Relaxed structures: CdZnSSe

In CdZnSSe, one Cd atom in 9 (site 1 of 3) was replaced by Ga or In. All runs used one cell of 36 atoms, in which the atoms and the lattice relaxed.

CdZnSSe (P3m1), relaxed in LDA (GPAW):
{"group": "P3m1", "cell": {"a": 3.986, "c": 19.7}, "sites": [["Cd", "1b", "1/3", "2/3", 0.1652], ["Cd", "1c", "2/3", "1/3", 0.337], ["Cd", "1c", "2/3", "1/3", 0.6699], ["S", "1b", "1/3", "2/3", 0.3827], ["S", "1b", "1/3", "2/3", 0.7158], ["S", "1c", "2/3", "1/3", 0.2112], ["Se", "1b", "1/3", "2/3", 0.0337], ["Se", "1c", "2/3", "1/3", 0.5384], ["Se", "1c", "2/3", "1/3", 0.8716], ["Zn", "1b", "1/3", "2/3", 0.4987], ["Zn", "1b", "1/3", "2/3", 0.8318], ["Zn", "1c", "2/3", "1/3", 0.994]]}

Ga substituting for Cd (site 1 of 3) in CdZnSSe (P3m1), 1 in 9, relaxed in LDA (GPAW) (doubtful):
{"group": "P31m", "cell": {"a": 6.907, "c": 19.684}, "sites": [["Cd", "1a", 0, 0, 0.3358], ["Cd", "2b", "1/3", "2/3", 0.3379], ["Cd", "2b", "1/3", "2/3", 0.6702], ["Cd", "3c", 0, 0.6652, 0.1653], ["Ga", "1a", 0, 0, 0.6707], ["S", "1a", 0, 0, 0.2102], ["S", "2b", "1/3", "2/3", 0.2118], ["S", "3c", 0, 0.6687, 0.3839], ["S", "3c", 0, 0.6819, 0.7134], ["Se", "1a", 0, 0, 0.5436], ["Se", "1a", 0, 0, 0.8725], ["Se", "2b", "1/3", "2/3", 0.539], ["Se", "2b", "1/3", "2/3", 0.8691], ["Se", "3c", 0, 0.6653, 0.0329], ["Zn", "1a", 0, 0, 0.9958], ["Zn", "2b", "1/3", "2/3", 0.993], ["Zn", "3c", 0, 0.6665, 0.4995], ["Zn", "3c", 0, 0.6702, 0.8315]]}

In substituting for Cd (site 1 of 3) in CdZnSSe (P3m1), 1 in 9, relaxed in LDA (GPAW) (doubtful):
{"group": "P31m", "cell": {"a": 6.921, "c": 19.824}, "sites": [["Cd", "1a", 0, 0, 0.3366], ["Cd", "2b", "1/3", "2/3", 0.3354], ["Cd", "2b", "1/3", "2/3", 0.6685], ["Cd", "3c", 0, 0.6674, 0.1654], ["In", "1a", 0, 0, 0.6698], ["S", "1a", 0, 0, 0.2114], ["S", "2b", "1/3", "2/3", 0.2103], ["S", "3c", 0, 0.6629, 0.7176], ["S", "3c", 0, 0.6658, 0.3816], ["Se", "1a", 0, 0, 0.5351], ["Se", "1a", 0, 0, 0.8724], ["Se", "2b", "1/3", "2/3", 0.5379], ["Se", "2b", "1/3", "2/3", 0.873], ["Se", "3c", 0, 0.667, 0.034], ["Zn", "1a", 0, 0, 0.9952], ["Zn", "2b", "1/3", "2/3", 0.9955], ["Zn", "3c", 0, 0.6634, 0.4965], ["Zn", "3c", 0, 0.666, 0.8343]]}
